Relaxed structures: Hg14Zn2AsTe15

A second As atom was put on Te sites at different distances from the first, in As-doped Hg7ZnTe8. All runs used one cell of 32 atoms, in which the atoms and the lattice relaxed.

Hg14Zn2AsTe15 (Cm), relaxed in r2SCAN:
{"group": "Cm", "cell": {"a": 15.829, "b": 9.146, "c": 15.932, "beta": 109.35}, "sites": [["As", "2a", 0.3136, 0, 0.9411], ["Hg", "2a", 0.0004, 0, 0.9968], ["Hg", "2a", 0.2535, 0.5, 0.7534], ["Hg", "2a", 0.257, 0, 0.7705], ["Hg", "2a", 0.4863, 0, 0.9985], ["Hg", "2a", 0.4979, 0.5, 0.4995], ["Hg", "2a", 0.498, 0, 0.501], ["Hg", "4b", 0.2507, 0.2499, 0.497], ["Hg", "4b", 0.2575, 0.2292, 0.0013], ["Hg", "4b", 0.498, 0.2498, 0.2471], ["Hg", "4b", 0.4991, 0.2536, 0.7526], ["Te", "2a", 0.0621, 0.5, 0.6876], ["Te", "2a", 0.0647, 0, 0.6869], ["Te", "2a", 0.0701, 0, 0.188], ["Te", "2a", 0.0704, 0.5, 0.1881], ["Te", "2a", 0.3085, 0.5, 0.4253], ["Te", "2a", 0.3087, 0, 0.4255], ["Te", "2a", 0.3116, 0.5, 0.9415], ["Te", "4b", 0.0616, 0.2504, 0.4359], ["Te", "4b", 0.065, 0.2547, 0.9392], ["Te", "4b", 0.3068, 0.2498, 0.1923], ["Te", "4b", 0.3104, 0.2458, 0.6851], ["Zn", "2a", 0.2496, 0, 0.248], ["Zn", "2a", 0.2497, 0.5, 0.2473]]}

Hg14Zn2AsTe15 (Cm), relaxed in PBEsol:
{"group": "Cm", "cell": {"a": 15.683, "b": 9.064, "c": 15.776, "beta": 109.35}, "sites": [["As", "2a", 0.3134, 0, 0.9409], ["Hg", "2a", 0.0005, 0, 0.9975], ["Hg", "2a", 0.2532, 0.5, 0.753], ["Hg", "2a", 0.2565, 0, 0.7692], ["Hg", "2a", 0.487, 0, 0.9985], ["Hg", "2a", 0.4976, 0.5, 0.4994], ["Hg", "2a", 0.4979, 0, 0.5006], ["Hg", "4b", 0.2509, 0.2498, 0.4973], ["Hg", "4b", 0.257, 0.2305, 0.0012], ["Hg", "4b", 0.4982, 0.2495, 0.2474], ["Hg", "4b", 0.4994, 0.2532, 0.7525], ["Te", "2a", 0.0621, 0.5, 0.6876], ["Te", "2a", 0.0647, 0, 0.687], ["Te", "2a", 0.0699, 0, 0.1882], ["Te", "2a", 0.0701, 0.5, 0.188], ["Te", "2a", 0.3084, 0.5, 0.4256], ["Te", "2a", 0.3087, 0, 0.4257], ["Te", "2a", 0.3114, 0.5, 0.9413], ["Te", "4b", 0.0617, 0.2503, 0.4361], ["Te", "4b", 0.065, 0.2546, 0.9394], ["Te", "4b", 0.307, 0.2498, 0.1921], ["Te", "4b", 0.3105, 0.2457, 0.6854], ["Zn", "2a", 0.2497, 0.5, 0.2472], ["Zn", "2a", 0.2497, 0, 0.2478]]}

Hg7ZnAsTe7 (P1), close pair, relaxed in r2SCAN:
32
Lattice="0.0205 9.0534 0.0021 7.8412 -4.509 0.009 -5.2534 -0.0153 -15.0504" pbc="T T T"
Te 2.498 4.544 -12.253
Te 2.487 0.008 -12.238
Te -1.191 2.271 -12.188
Te -1.186 6.793 -12.199
Hg -3.897 6.788 -11.352
Zn -0.02 0.001 -11.329
Hg -3.9 2.252 -11.34
Zn -0.002 4.534 -11.324
Te -0.017 0 -8.652
Te -0.005 4.523 -8.657
Te 3.916 -2.253 -8.486
Te 3.918 2.269 -8.505
Hg 1.271 2.26 -7.528
Hg -2.58 4.524 -7.491
Hg 1.279 6.782 -7.541
Hg -2.579 9.031 -7.497
Te 5.255 0.056 -4.687
Te 1.326 2.312 -4.724
Te 5.215 4.491 -4.682
Te 1.287 6.749 -4.721
Hg 6.522 -2.281 -3.714
Hg 2.587 -0.022 -3.707
Hg 6.576 2.31 -3.418
Hg 2.631 4.569 -3.406
Te 6.546 -2.219 -0.91
Te 2.623 0.031 -0.885
As 6.515 2.23 -0.877
As 2.598 4.492 -0.852
Hg 4.034 2.445 -0.052
Hg 7.743 4.364 -0.103
Hg 0.103 4.694 -0.076
Hg 3.844 6.617 -0.064

Hg7ZnAsTe7 (P1), close pair, relaxed in PBEsol:
32
Lattice="0.0122 8.9792 0.0036 7.7707 -4.479 0.0038 -5.195 -0.0131 -14.9151" pbc="T T T"
Te 2.472 0.004 -12.142
Te -1.181 2.25 -12.085
Te 2.481 4.503 -12.145
Te -1.181 6.736 -12.089
Zn -0.014 0.001 -11.231
Hg -3.864 2.242 -11.23
Zn -0.003 4.494 -11.227
Hg -3.869 6.731 -11.237
Te -0.006 -0.002 -8.575
Te 0.001 4.486 -8.58
Te 3.885 -2.241 -8.413
Te 3.887 2.247 -8.427
Hg 1.263 2.242 -7.465
Hg 1.265 6.727 -7.466
Hg -2.563 -0.016 -7.434
Hg -2.552 4.485 -7.431
Te 5.209 0.048 -4.651
Te 1.314 2.29 -4.682
Te 1.271 6.69 -4.674
Te 5.167 4.449 -4.644
Hg 6.464 -2.265 -3.681
Hg 2.569 -0.023 -3.68
Hg 6.506 2.278 -3.409
Hg 2.607 4.52 -3.402
Te 6.485 -2.209 -0.902
Te 2.6 0.026 -0.882
As 6.451 2.208 -0.876
As 2.574 4.454 -0.855
Hg 7.671 4.332 -0.086
Hg 0.092 4.645 -0.077
Hg 3.981 2.408 -0.044
Hg 3.803 6.571 -0.044

Hg7ZnAsTe7 (Cm), middle pair, relaxed in r2SCAN:
{"group": "Cm", "cell": {"a": 15.716, "b": 9.069, "c": 15.884, "beta": 109.29}, "sites": [["As", "2a", 0.1838, 0.5, 0.0554], ["As", "2a", 0.4227, 0.5, 0.8096], ["Hg", "2a", 0.0044, 0.5, 0.4981], ["Hg", "2a", 0.0085, 0.5, 0.9965], ["Hg", "2a", 0.241, 0.5, 0.2253], ["Hg", "2a", 0.2428, 0, 0.2436], ["Hg", "2a", 0.4897, 0.5, 0.9805], ["Hg", "2a", 0.4996, 0.5, 0.5005], ["Hg", "4b", 0.0027, 0.2464, 0.2482], ["Hg", "4b", 0.2443, 0.2678, 0.9981], ["Hg", "4b", 0.2541, 0.2481, 0.5058], ["Hg", "4b", 0.4983, 0.277, 0.762], ["Te", "2a", 0.1836, 0, 0.0567], ["Te", "2a", 0.1913, 0, 0.5758], ["Te", "2a", 0.1943, 0.5, 0.5758], ["Te", "2a", 0.4318, 0, 0.8084], ["Te", "2a", 0.4347, 0.5, 0.3132], ["Te", "2a", 0.4366, 0, 0.3117], ["Te", "4b", 0.1918, 0.2556, 0.3168], ["Te", "4b", 0.192, 0.2503, 0.8074], ["Te", "4b", 0.4369, 0.2492, 0.0613], ["Te", "4b", 0.4432, 0.2475, 0.5696], ["Zn", "2a", 0.2527, 0, 0.7558], ["Zn", "2a", 0.2563, 0.5, 0.7545]]}

Hg7ZnAsTe7 (Cm), middle pair, relaxed in PBEsol:
{"group": "Cm", "cell": {"a": 15.572, "b": 8.995, "c": 15.739, "beta": 109.22}, "sites": [["As", "2a", 0.1845, 0.5, 0.0563], ["As", "2a", 0.4243, 0.5, 0.8101], ["Hg", "2a", 0.0013, 0, 0.5012], ["Hg", "2a", 0.0048, 0.5, 0.4999], ["Hg", "2a", 0.0083, 0.5, 0.9973], ["Hg", "2a", 0.2422, 0.5, 0.2274], ["Hg", "2a", 0.2449, 0, 0.2449], ["Hg", "2a", 0.4913, 0.5, 0.9819], ["Hg", "4b", 0.0016, 0.2467, 0.2474], ["Hg", "4b", 0.2437, 0.2666, 0.9973], ["Hg", "4b", 0.2528, 0.2492, 0.5045], ["Hg", "4b", 0.4975, 0.2742, 0.7602], ["Te", "2a", 0.1844, 0, 0.0575], ["Te", "2a", 0.1922, 0, 0.5758], ["Te", "2a", 0.1945, 0.5, 0.5764], ["Te", "2a", 0.432, 0, 0.809], ["Te", "2a", 0.435, 0.5, 0.3136], ["Te", "2a", 0.4376, 0, 0.3127], ["Te", "4b", 0.1911, 0.2554, 0.3161], ["Te", "4b", 0.1913, 0.2506, 0.8072], ["Te", "4b", 0.4363, 0.2495, 0.0607], ["Te", "4b", 0.4423, 0.2482, 0.569], ["Zn", "2a", 0.2523, 0, 0.7559], ["Zn", "2a", 0.2575, 0.5, 0.7556]]}

Hg7ZnAsTe7 (Cm), far pair, relaxed in r2SCAN:
{"group": "Cm", "cell": {"a": 15.81, "b": 9.057, "c": 15.816, "beta": 109.44}, "sites": [["As", "2a", 0.3053, 0, 0.4184], ["As", "2a", 0.3131, 0, 0.9403], ["Hg", "2a", 0.0001, 0, 0.9981], ["Hg", "2a", 0.2522, 0.5, 0.7501], ["Hg", "2a", 0.256, 0, 0.7683], ["Hg", "2a", 0.4757, 0, 0.4938], ["Hg", "2a", 0.4854, 0, 0.0004], ["Hg", "2a", 0.4943, 0.5, 0.4907], ["Hg", "4b", 0.0006, 0.2494, 0.2535], ["Hg", "4b", 0.2567, 0.2234, 0.4911], ["Hg", "4b", 0.258, 0.229, 0.0041], ["Hg", "4b", 0.4996, 0.2531, 0.7518], ["Te", "2a", 0.0609, 0.5, 0.6833], ["Te", "2a", 0.064, 0, 0.6839], ["Te", "2a", 0.0713, 0, 0.1901], ["Te", "2a", 0.0713, 0.5, 0.1899], ["Te", "2a", 0.306, 0.5, 0.4289], ["Te", "2a", 0.3112, 0.5, 0.9401], ["Te", "4b", 0.0654, 0.2568, 0.4417], ["Te", "4b", 0.0657, 0.2553, 0.9397], ["Te", "4b", 0.3088, 0.2495, 0.1951], ["Te", "4b", 0.3105, 0.2449, 0.6823], ["Zn", "2a", 0.2511, 0.5, 0.2508], ["Zn", "2a", 0.2516, 0, 0.2544]]}

Hg7ZnAsTe7 (Cm), far pair, relaxed in PBEsol:
{"group": "Cm", "cell": {"a": 15.652, "b": 8.979, "c": 15.685, "beta": 109.36}, "sites": [["As", "2a", 0.1868, 0.5, 0.0598], ["As", "2a", 0.1943, 0.5, 0.5805], ["Hg", "2a", 0.0049, 0, 0.5071], ["Hg", "2a", 0.0134, 0.5, 0.9993], ["Hg", "2a", 0.0224, 0.5, 0.5067], ["Hg", "2a", 0.2437, 0.5, 0.2325], ["Hg", "2a", 0.2479, 0, 0.2497], ["Hg", "2a", 0.4994, 0.5, 0.0006], ["Hg", "4b", 0.0001, 0.2495, 0.7472], ["Hg", "4b", 0.0006, 0.2478, 0.2483], ["Hg", "4b", 0.2427, 0.2693, 0.9964], ["Hg", "4b", 0.2437, 0.2741, 0.5086], ["Te", "2a", 0.1888, 0, 0.06], ["Te", "2a", 0.1937, 0, 0.5709], ["Te", "2a", 0.4287, 0.5, 0.8096], ["Te", "2a", 0.4289, 0, 0.81], ["Te", "2a", 0.4357, 0.5, 0.3154], ["Te", "2a", 0.4391, 0, 0.3172], ["Te", "4b", 0.1897, 0.2549, 0.3179], ["Te", "4b", 0.1916, 0.2508, 0.8055], ["Te", "4b", 0.4346, 0.2449, 0.0605], ["Te", "4b", 0.4348, 0.2438, 0.5588], ["Zn", "2a", 0.2479, 0.5, 0.7449], ["Zn", "2a", 0.2486, 0, 0.7494]]}
